Crystal record: Ru4TiAl3 (Im-3m)

This crystal was built from RuAl (Pm-3m) by replacing 25% of the Al by Ti in an ordered pattern.

How was it computed?
The geometry is from r2SCAN (VASP, 450 eV cutoff) under symmetry constraints. Values from PBEsol (Quantum ESPRESSO) and the machine-learned potential MACE-MPA-0 follow a separate relaxation.

Computing times, on virtual CPUs of a shared server
Method | k-points | One run
r2SCAN (VASP) | 10×10×10 | not given
PBEsol (Quantum ESPRESSO) | 10×10×10 | 76 s on 6 CPUs
MACE-MPA-0 | n/a | under 1 s on 1 CPU
One run is the wall time to compute the 8-atom cell from scratch, at fixed geometry with those k-points, plus any analysis of its bands, orbitals and charges, which differs between methods.

The density of states is a broadened average over interpolated bands, and can be 20% or more from the value at the Fermi level itself.

Where are the atoms?
data_Ru4TiAl3
_symmetry_space_group_name_H-M 'Im-3m'
_symmetry_Int_Tables_number 229
_cell_length_a 6.008
_cell_length_b 6.008
_cell_length_c 6.008
_cell_angle_alpha 90
_cell_angle_beta 90
_cell_angle_gamma 90
loop_
_atom_site_label
_atom_site_fract_x
_atom_site_fract_y
_atom_site_fract_z
Ti1 0 0 0
Al1 0 0 0.5
Ru1 0.25 0.25 0.25

What is known of its stability?
At 0 K, PBEsol finds no imaginary vibration at the zone centre. Its r2SCAN energy of mixing from RuAl and RuTi in the Pm-3m structure is −37 meV/atom.

What does the calculation predict?
Formation energy (eV/atom): r2SCAN gives −0.793, PBEsol gives −0.691, MACE-MPA-0 gives −0.708
Volume per atom (Å³): r2SCAN gives 13.56, PBEsol gives 13.40, MACE-MPA-0 gives 13.93
Bulk modulus (GPa): PBEsol gives 224, MACE-MPA-0 gives 189
Density of states within 0.4 eV of E_F (states/eV per atom): r2SCAN gives 0.60, PBEsol gives 0.63
Shear modulus (GPa): PBEsol gives 108, MACE-MPA-0 gives 114
Debye temperature from elasticity (K): PBEsol gives 506, MACE-MPA-0 gives 521

It has no band gap in r2SCAN, and the states at the Fermi level are mainly Ru d.